Relaxed structures: EuBrI

One point defect at a time was put into EuBrI: Br vacancy; I vacancy; I interstitial. The perfect cell has 24 atoms. Its lattice was held, and the atoms relaxed.

EuBrI (Pnma), spin-polarized, relaxed in PBEsol:
{"group": "Pnma", "cell": {"a": 8.235, "b": 4.667, "c": 9.575}, "sites": [["Br", "4c", 0.1446, 0.75, 0.9356], ["Eu", "4c", 0.2265, 0.25, 0.1305], ["I", "4c", 0.0268, 0.75, 0.3338]]}

A neutral Br vacancy in EuBrI (Pnma), 24-atom cell, spin-polarized, relaxed in PBEsol:
23
Lattice="0 -9.3331 0 8.2349 -4.6665 0 0 4.6665 9.5752" pbc="T T T"
Br 1.134 -5.91 0.574
Br 1.134 -1.09 0.574
Eu 6.364 -10.547 1.236
Eu 6.364 -5.786 1.236
I 3.9 -8.166 1.569
I 3.86 -3.5 1.579
I 8.035 -8.166 3.172
I 8.004 -3.5 3.207
Eu 2.241 -5.835 3.522
Eu 2.241 -1.165 3.522
Br 5.3 -5.836 4.16
Br 5.3 -1.164 4.16
Br 2.888 -8.166 5.417
Br 2.96 -3.5 5.427
Eu 5.987 -8.166 6.028
Eu 5.997 -3.5 6.044
I 0.19 -5.766 6.435
I 0.19 -1.234 6.435
I 4.444 -5.939 8.013
I 4.444 -1.061 8.013
Eu 1.908 -3.5 8.306
Eu 1.847 1.167 8.345
Br 7.04 -3.5 8.971

A neutral I vacancy in EuBrI (Pnma), 24-atom cell, spin-polarized, relaxed in PBEsol:
23
Lattice="0 -9.3331 0 8.2349 -4.6665 0 0 4.6665 9.5752" pbc="T T T"
Br 1.152 -5.774 0.674
Br 1.152 -1.226 0.674
Eu 6.343 -10.494 1.233
Eu 6.343 -5.838 1.233
I 3.864 -8.166 1.576
I 3.912 -3.5 1.614
I 8.017 -3.5 3.197
Eu 2.289 -5.845 3.541
Eu 2.289 -1.155 3.541
Br 5.375 -5.918 4.15
Br 5.375 -1.082 4.15
Br 2.91 -8.166 5.423
Br 2.954 -3.5 5.375
Eu 6.002 -3.5 5.981
Eu 5.952 -8.166 6.108
I 0.222 -5.772 6.334
I 0.222 -1.228 6.334
I 4.318 -5.833 7.986
I 4.318 -1.167 7.986
Eu 1.85 1.167 8.336
Eu 1.853 -3.5 8.351
Br 7.032 -3.5 8.931
Br 7.057 -8.166 8.979

A neutral I interstitial in EuBrI (Pnma), 24-atom cell, spin-polarized, relaxed in PBEsol:
25
Lattice="0 -9.3331 0 8.2349 -4.6665 0 0 4.6665 9.5752" pbc="T T T"
Br 1.517 -1.044 0.206
Eu 6.707 -10.046 0.343
Br 1.15 -6.573 0.701
I 3.781 -4.336 1.404
I 4.386 -8.095 1.582
Eu 6.801 -5.649 1.619
I 0.184 -3.606 2.449
Eu 3.126 -1.599 2.633
I 6.351 -2.475 2.806
Eu 2.243 -6.151 3.578
I 0.852 0.211 3.586
Br 5.393 -5.792 4.304
Br 4.572 -0.371 4.688
Br 2.827 -3.455 5.002
I 7.975 -9.89 5.821
Eu 5.737 -2.989 5.872
Br 2.495 -7.469 6.268
Eu 5.496 -7.789 6.471
I 8.091 -5.711 6.838
Eu 1.602 -3.536 7.804
I 4.434 -5.16 7.87
I 3.917 -1.321 7.896
Br 7.114 -2.749 8.632
Eu 1.633 0.778 8.799
Br 6.804 -8.346 8.982
